Relaxed structures: GeSi5

A uniaxial stress strained GeSi5 along [010]. Positive strain is tensile. Indices refer to the conventional cell of the ordered crystal (C2/m). On the cubic axes of the simpler crystal in which Si and Ge aren't told apart, [010] is of the type <110>. The atoms and the rest of the lattice relaxed, so that the only stress is the imposed one.

GeSi5 (C2/m), relaxed in PBEsol (GPAW):
{"group": "C2/m", "cell": {"a": 20.115, "b": 3.878, "c": 6.704, "beta": 109.43}, "sites": [["Ge", "4i", 0.1876, 0, 0.1881], ["Si", "4i", 0.0201, 0.5, 0.1871], ["Si", "4i", 0.0206, 0, 0.6871], ["Si", "4i", 0.1442, 0.5, 0.3142], ["Si", "4i", 0.1447, 0, 0.8079], ["Si", "4i", 0.1854, 0.5, 0.6852]]}

GeSi5 (C2/m), -2% uniaxial strain along [010], relaxed in PBEsol (GPAW):
{"group": "P-1", "cell": {"a": 3.801, "b": 6.739, "c": 10.257, "alpha": 108.9, "beta": 100.67, "gamma": 90.0}, "sites": [["Ge", "2i", 0.1879, 0.1886, 0.3758], ["Si", "2i", 0.0208, 0.3552, 0.0416], ["Si", "2i", 0.1445, 0.4803, 0.2889], ["Si", "2i", 0.3143, 0.3131, 0.6286], ["Si", "2i", 0.356, 0.0268, 0.7121], ["Si", "2i", 0.4796, 0.1457, 0.9592]]}

GeSi5 (C2/m), -1% uniaxial strain along [010], relaxed in PBEsol (GPAW):
{"group": "P-1", "cell": {"a": 3.84, "b": 6.721, "c": 10.252, "alpha": 109.02, "beta": 100.79, "gamma": 90.0}, "sites": [["Ge", "2i", 0.1878, 0.1879, 0.3755], ["Si", "2i", 0.0207, 0.3547, 0.0414], ["Si", "2i", 0.1446, 0.4809, 0.2892], ["Si", "2i", 0.3144, 0.3137, 0.6289], ["Si", "2i", 0.3559, 0.0263, 0.7119], ["Si", "2i", 0.4797, 0.1463, 0.9595]]}

GeSi5 (C2/m), +1% uniaxial strain along [010], relaxed in PBEsol (GPAW):
{"group": "P-1", "cell": {"a": 3.917, "b": 6.685, "c": 10.219, "alpha": 71.12, "beta": 78.96, "gamma": 90.0}, "sites": [["Ge", "2i", 0.1875, 0.1885, 0.625], ["Si", "2i", 0.0205, 0.6874, 0.959], ["Si", "2i", 0.1448, 0.8076, 0.7103], ["Si", "2i", 0.3147, 0.3144, 0.3707], ["Si", "2i", 0.3557, 0.6861, 0.2886], ["Si", "2i", 0.48, 0.8125, 0.04]]}

GeSi5 (C2/m), +2% uniaxial strain along [010], relaxed in PBEsol (GPAW):
{"group": "P-1", "cell": {"a": 3.956, "b": 6.667, "c": 10.196, "alpha": 71.3, "beta": 78.82, "gamma": 90.0}, "sites": [["Ge", "2i", 0.1873, 0.1889, 0.6253], ["Si", "2i", 0.0204, 0.6878, 0.9592], ["Si", "2i", 0.145, 0.8072, 0.7101], ["Si", "2i", 0.3148, 0.314, 0.3705], ["Si", "2i", 0.3556, 0.6864, 0.2887], ["Si", "2i", 0.4801, 0.8122, 0.0398]]}

GeSi5 (C2/m), +2% uniaxial strain along [010], other dimensions held, relaxed in PBEsol (GPAW):
{"group": "P-1", "cell": {"a": 3.956, "b": 6.702, "c": 10.251, "alpha": 70.96, "beta": 78.88, "gamma": 90.0}, "sites": [["Ge", "2i", 0.1874, 0.1889, 0.6253], ["Si", "2i", 0.0204, 0.6877, 0.9591], ["Si", "2i", 0.1449, 0.8073, 0.7102], ["Si", "2i", 0.3147, 0.314, 0.3705], ["Si", "2i", 0.3556, 0.6863, 0.2887], ["Si", "2i", 0.4801, 0.8122, 0.0398]]}
